Relaxed structures: ScAuIn

One point defect at a time was put into ScAuIn: Sc vacancy; Au vacancy (next to 6 In and 3 Sc); Au vacancy (next to 3 In and 6 Sc). The perfect cell has 27 atoms. Its lattice was held, and the atoms relaxed.

A neutral Sc vacancy in ScAuIn (P-62m), 27-atom cell, relaxed in r2SCAN:
26
Lattice="7.6405 0 3.6323 -3.8202 6.6169 3.6323 -3.8202 -6.6169 3.6323" pbc="T T T"
Sc -1.435 -2.6 3.635
Au 0.005 0 3.611
Sc 3.037 0 3.64
Sc -1.435 2.6 3.635
In -2.687 -4.916 5.317
Au -3.76 -2.295 5.321
Au -3.76 2.295 5.321
In -2.687 4.916 5.317
Au 3.823 -2.211 5.465
In 1.053 -1.737 5.494
In 5.534 0 5.481
In 1.053 1.737 5.494
Au 3.823 2.211 5.465
Au 0.021 -4.325 5.578
In -2.171 0 5.551
Au 0.021 4.325 5.578
Sc 2.308 -4.011 7.261
Sc -1.572 -2.672 7.27
Sc 3.021 0 7.317
Sc -1.572 2.672 7.27
Sc 2.308 4.011 7.261
Au -0.026 0 7.377
In -2.324 0 8.889
In 1.125 -1.818 9.155
In 1.125 1.818 9.155
Au -0.192 0 10.778

A neutral Sc vacancy in ScAuIn (P-62m), 27-atom cell, relaxed in PBEsol:
26
Lattice="7.6051 0 3.5784 -3.8026 6.5862 3.5784 -3.8026 -6.5862 3.5784" pbc="T T T"
Sc -1.421 -2.589 3.579
Au 0.009 0 3.564
Sc 3.014 0 3.59
Sc -1.421 2.589 3.579
In -2.678 -4.883 5.241
Au -3.743 -2.281 5.238
Au -3.743 2.281 5.238
In -2.678 4.883 5.241
Au 3.805 -2.198 5.388
In 1.053 -1.742 5.421
In 5.506 0 5.396
In 1.053 1.742 5.421
Au 3.805 2.198 5.388
Au 0.013 -4.308 5.496
In -2.162 0 5.458
Au 0.013 4.308 5.496
Sc 2.302 -4.005 7.151
Sc -1.569 -2.647 7.165
Sc 3.004 0 7.208
Sc -1.569 2.647 7.165
Sc 2.302 4.005 7.151
Au -0.032 0 7.269
In -2.319 0 8.769
In 1.122 -1.823 9.008
In 1.122 1.823 9.008
Au -0.174 0 10.61

A neutral Au vacancy (next to 6 In and 3 Sc) in ScAuIn (P-62m), 27-atom cell, relaxed in r2SCAN:
{"group": "R3m", "cell": {"a": 13.234, "c": 10.897}, "sites": [["Au", "3a", 0, 0, 0.3154], ["Au", "3a", 0, 0, 0.68], ["Au", "18c", 0.0005, 0.3313, 0.5002], ["In", "9b", 0.0849, 0.1699, 0.8617], ["In", "9b", 0.0862, 0.1724, 0.4962], ["In", "9b", 0.0879, 0.1758, 0.1429], ["Sc", "9b", 0.1918, 0.3836, 0.6698], ["Sc", "9b", 0.202, 0.404, 0.3364], ["Sc", "9b", 0.2023, 0.4047, 0.9939]]}

A neutral Au vacancy (next to 6 In and 3 Sc) in ScAuIn (P-62m), 27-atom cell, relaxed in PBEsol:
{"group": "R3m", "cell": {"a": 13.172, "c": 10.735}, "sites": [["Au", "3a", 0, 0, 0.316], ["Au", "3a", 0, 0, 0.6795], ["Au", "18c", 0.0005, 0.3316, 0.5003], ["In", "9b", 0.0854, 0.1709, 0.8608], ["In", "9b", 0.0869, 0.1738, 0.4963], ["In", "9b", 0.0883, 0.1765, 0.1435], ["Sc", "9b", 0.1927, 0.3853, 0.6697], ["Sc", "9b", 0.2022, 0.4044, 0.3362], ["Sc", "9b", 0.2026, 0.4052, 0.9944]]}

A neutral Au vacancy (next to 3 In and 6 Sc) in ScAuIn (P-62m), 27-atom cell, relaxed in r2SCAN:
{"group": "R3", "cell": {"a": 13.234, "c": 10.897}, "sites": [["Au", "3a", 0, 0, 0.5126], ["Au", "3a", 0, 0, 0.8209], ["Au", "9b", 0.0014, 0.3367, 0.8332], ["Au", "9b", 0.0017, 0.6683, 0.3334], ["In", "9b", 0.0822, 0.8548, 0.165], ["In", "9b", 0.0907, 0.5744, 0.5011], ["In", "9b", 0.0911, 0.8496, 0.5008], ["Sc", "9b", 0.1999, 0.0703, 0.335], ["Sc", "9b", 0.2, 0.0701, 0.9986], ["Sc", "9b", 0.2003, 0.4613, 0.3329]]}

A neutral Au vacancy (next to 3 In and 6 Sc) in ScAuIn (P-62m), 27-atom cell, relaxed in PBEsol:
{"group": "R3", "cell": {"a": 13.172, "c": 10.735}, "sites": [["Au", "3a", 0, 0, 0.1523], ["Au", "3a", 0, 0, 0.848], ["Au", "9b", 0.0006, 0.6685, 0.6667], ["Au", "9b", 0.0017, 0.3371, 0.1664], ["In", "9b", 0.0823, 0.8562, 0.4986], ["In", "9b", 0.0909, 0.5738, 0.8331], ["In", "9b", 0.0918, 0.8506, 0.8352], ["Sc", "9b", 0.1992, 0.0701, 0.3314], ["Sc", "9b", 0.1997, 0.0705, 0.6688], ["Sc", "9b", 0.2, 0.4599, 0.6663]]}
